Relaxed structures: GaAlSb2

The crystal structure of GaAlSb2 was changed from P-4m2 to I-42d or R3m. The composition was held, and the atoms and the lattice relaxed within each structure's symmetry.

GaAlSb2 (P-4m2), relaxed in mBEEF (VASP):
{"group": "P-4m2", "cell": {"a": 4.371, "c": 6.143}, "sites": [["Al", "1c", 0.5, 0.5, 0.5], ["Ga", "1a", 0, 0, 0], ["Sb", "2g", 0, 0.5, 0.2493]]}

GaAlSb2 (I-42d), relaxed in LDA (GPAW):
{"group": "I-42d", "cell": {"a": 6.072, "c": 12.143}, "sites": [["Al", "4b", 0, 0, 0.5], ["Ga", "4a", 0, 0, 0], ["Sb", "8d", 0.2472, 0.75, 0.125]]}

GaAlSb2 (I-42d), relaxed in mBEEF (VASP):
{"group": "I-42d", "cell": {"a": 6.16, "c": 12.27}, "sites": [["Al", "4b", 0, 0, 0.5], ["Ga", "4a", 0, 0, 0], ["Sb", "8d", 0.2485, 0.75, 0.125]]}
